Relaxed structures: Na4OBr2

Films of Na4OBr2 with (001) faces were cut to different thicknesses. Each has the bulk's composition, and bare surfaces. The in-plane lattice was held at the bulk's, and all atoms relaxed.

The (001) surface of Na4OBr2 (I4/mmm), 21.8 Å film, relaxed in LDA (VASP):
21
Lattice="4.3948 0 0 0 4.3948 0 0 0 31.9658" pbc="T T F"
Br 0 0 6.482
Na 2.197 2.197 6.52
Na 2.197 0 8.716
Na 0 2.197 8.716
O 2.197 2.197 8.722
Br 0 0 10.908
Na 2.197 2.197 10.948
Na 0 0 13.757
Br 2.197 2.197 13.796
O 0 0 15.983
Na 2.197 0 15.983
Na 0 2.197 15.983
Na 0 0 18.209
Br 2.197 2.197 18.17
Na 2.197 2.197 21.018
Br 0 0 21.057
Na 2.197 0 23.25
Na 0 2.197 23.25
O 2.197 2.197 23.244
Na 2.197 2.197 25.446
Br 0 0 25.483
